Relaxed structures: V3CrSe8

In V3CrSe8, one Se atom in 16 (next to 1 Cr and 2 V) was replaced by P, S or Sb. All runs used one cell of 24 atoms, in which the atoms and the lattice relaxed.

V3CrSe8 (R-3m), spin-polarized, relaxed in rVV10:
{"group": "R-3m", "cell": {"a": 6.784, "c": 19.011}, "sites": [["Cr", "3a", 0, 0, 0], ["Se", "6c", 0, 0, 0.2504], ["Se", "18h", 0.0008, 0.5004, 0.7493], ["V", "9e", 0, 0.5, 0]]}

P substituting for Se (next to 1 Cr and 2 V) in V3CrSe8 (R-3m), 1 in 16, spin-polarized, relaxed in rVV10:
24
Lattice="3.387 5.8664 0 3.377 -5.8606 0.0121 -0.0301 -3.8936 -12.6238" pbc="T T T"
Se 3.353 -7.81 -11.055
Se 1.662 -4.871 -11.065
Se 5.053 -4.865 -11.055
Se 3.362 -1.941 -11.055
Se 3.342 -3.911 -7.886
Se 5.058 -0.939 -7.886
Se 3.36 1.971 -7.876
Se 1.694 -0.978 -7.782
V 5.037 -4.727 -6.264
Cr 3.457 -1.996 -6.296
V 6.612 -1.999 -6.264
V 1.695 -4.889 -6.239
P 5.072 -2.928 -4.781
Se 3.342 -5.84 -4.705
Se 1.673 -2.885 -4.742
Se 3.335 -0.006 -4.742
Se 3.396 -1.961 -1.589
Se 1.698 0.977 -1.589
Se 5.088 0.974 -1.581
Se 3.39 3.908 -1.589
V 1.698 -2.931 -0.015
Cr 0.01 -0.006 -0.019
V 3.387 -0.005 -0.015
V 1.704 2.927 -0.005

P substituting for Se (next to 1 Cr and 2 V) in V3CrSe8 (R-3m), 1 in 16, spin-polarized, relaxed in r2SCAN+rVV10 (doubtful):
24
Lattice="3.4408 5.9596 0 3.3495 -5.9069 0.0115 -0.0563 -3.9405 -12.4212" pbc="T T T"
V 1.697 -0.98 -12.365
Se 3.289 -7.896 -10.957
Se 5.042 -4.86 -10.957
Se 3.376 -1.949 -10.946
Se 1.669 -4.937 -10.821
Se 3.333 -3.938 -7.723
Se 5.077 -0.917 -7.723
Se 3.383 2.02 -7.732
Se 1.683 -0.971 -7.618
V 5.032 -4.731 -6.16
Cr 3.444 -1.988 -6.192
V 6.613 -1.992 -6.16
V 5.096 1.031 -6.127
Se 3.328 -5.895 -4.664
Se 1.66 -2.904 -4.695
P 5.088 -2.937 -4.706
Se 3.344 0.015 -4.695
Se 3.399 -1.962 -1.592
Se 1.717 1.026 -1.569
Se 3.411 3.959 -1.569
Se 5.125 1.014 -1.399
V 1.693 -2.795 -0.056
V 3.267 -0.069 -0.056
Cr 0.1 -0.058 -0.012

S substituting for Se (next to 1 Cr and 2 V) in V3CrSe8 (R-3m), 1 in 16, spin-polarized, relaxed in rVV10:
24
Lattice="3.4024 5.8932 0 3.3777 -5.8789 0.0029 -0.0146 -3.9203 -12.6132" pbc="T T T"
Se 1.677 -4.897 -11.067
Se 3.373 -7.842 -11.05
Se 5.075 -4.893 -11.05
Se 3.385 -1.954 -11.048
Se 3.359 -3.93 -7.891
Se 5.083 -0.944 -7.891
Se 3.386 1.974 -7.907
Se 1.714 -0.99 -7.699
V 5.086 -4.689 -6.295
V 6.604 -2.06 -6.295
Cr 3.501 -2.021 -6.263
V 1.726 -4.925 -6.235
Se 1.68 -2.895 -4.759
S 5.09 -2.939 -4.767
Se 3.347 -0.008 -4.759
Se 3.365 -5.871 -4.735
Se 3.39 -1.957 -1.588
Se 1.694 0.981 -1.579
Se 5.09 0.99 -1.589
Se 3.4 3.936 -1.579
V 1.692 -2.946 -0.012
V 3.397 0.007 -0.012
Cr 6.776 0.017 -0.01
V 1.703 2.945 -0.014

S substituting for Se (next to 1 Cr and 2 V) in V3CrSe8 (R-3m), 1 in 16, spin-polarized, relaxed in r2SCAN+rVV10 (doubtful):
24
Lattice="3.4537 5.982 0 3.3649 -5.9308 0.0029 -0.036 -3.9672 -12.4093" pbc="T T T"
V 3.511 -3.855 -12.38
V 5.094 -1.113 -12.38
Se 1.646 -4.938 -11.042
Se 3.364 -7.898 -10.873
Se 5.068 -4.946 -10.873
Se 3.385 -1.955 -10.847
Se 3.425 2.01 -7.764
Se 3.348 -3.963 -7.729
Se 5.106 -0.918 -7.729
Se 1.707 -0.986 -7.534
V 5.088 -4.718 -6.212
Cr 3.505 -2.023 -6.159
V 6.63 -2.047 -6.212
V 1.7 -4.97 -6.097
Se 3.374 -5.936 -4.697
S 5.121 -2.957 -4.712
Se 1.679 -2.925 -4.723
Se 3.373 0.009 -4.723
Se 5.087 1.051 -1.626
Se 3.388 -1.956 -1.497
Se 1.708 0.971 -1.48
Se 3.466 4.017 -1.48
V 5.075 -2.93 -0.076
Cr 6.725 0.105 -0.025

Sb substituting for Se (next to 1 Cr and 2 V) in V3CrSe8 (R-3m), 1 in 16, spin-polarized, relaxed in rVV10 (doubtful):
24
Lattice="3.392 5.8751 0 3.4139 -5.8878 -0.0018 0.011 -3.9231 -12.82" pbc="T T T"
V 5.117 -6.871 -12.796
V 3.423 -3.928 -12.793
Cr 6.805 -3.929 -12.795
V 5.114 -1 -12.793
Se 3.414 -7.854 -11.219
Se 1.7 -4.898 -11.227
Se 5.117 -4.905 -11.219
Se 3.405 -1.966 -11.221
Se 1.701 -0.982 -8.084
Se 3.428 -3.919 -8.014
Se 5.108 -1.009 -8.014
Se 3.393 1.958 -8.018
V 1.724 -4.912 -6.458
V 0.063 -1.933 -6.501
Cr 3.358 -1.939 -6.506
V 1.706 0.912 -6.501
Se 3.423 -5.893 -4.858
Se 1.716 -2.955 -4.876
Se 3.417 -0.009 -4.876
Sb 5.103 -2.946 -4.558
Se 5.104 0.97 -1.558
Se 3.404 -1.966 -1.543
Se 1.689 0.974 -1.538
Se 3.393 3.925 -1.538

Sb substituting for Se (next to 1 Cr and 2 V) in V3CrSe8 (R-3m), 1 in 16, spin-polarized, relaxed in r2SCAN+rVV10 (doubtful):
24
Lattice="3.4571 5.9879 0 3.3436 -5.9224 0.0047 -0.0463 -3.9652 -12.6549" pbc="T T T"
V 3.496 -3.843 -12.598
Cr 6.658 -3.844 -12.646
V 5.076 -1.106 -12.598
Se 1.633 -4.934 -11.258
Se 3.331 -7.896 -11.076
Se 5.047 -4.925 -11.076
Se 3.374 -1.948 -11.056
Se 3.363 -3.922 -7.878
Se 1.684 -0.972 -7.931
Se 5.078 -0.951 -7.878
Se 3.409 2.024 -7.891
V 1.649 -4.944 -6.362
V 0.011 -1.963 -6.435
Cr 3.355 -1.937 -6.411
V 1.705 0.972 -6.435
Se 3.341 -5.921 -4.826
Se 1.669 -2.959 -4.825
Se 3.397 0.034 -4.825
Sb 5.071 -2.928 -4.481
Se 5.08 1.059 -1.606
Se 3.372 -1.947 -1.457
Se 1.703 0.984 -1.443
Se 3.456 4.021 -1.443
V 5.048 -2.914 -0.019
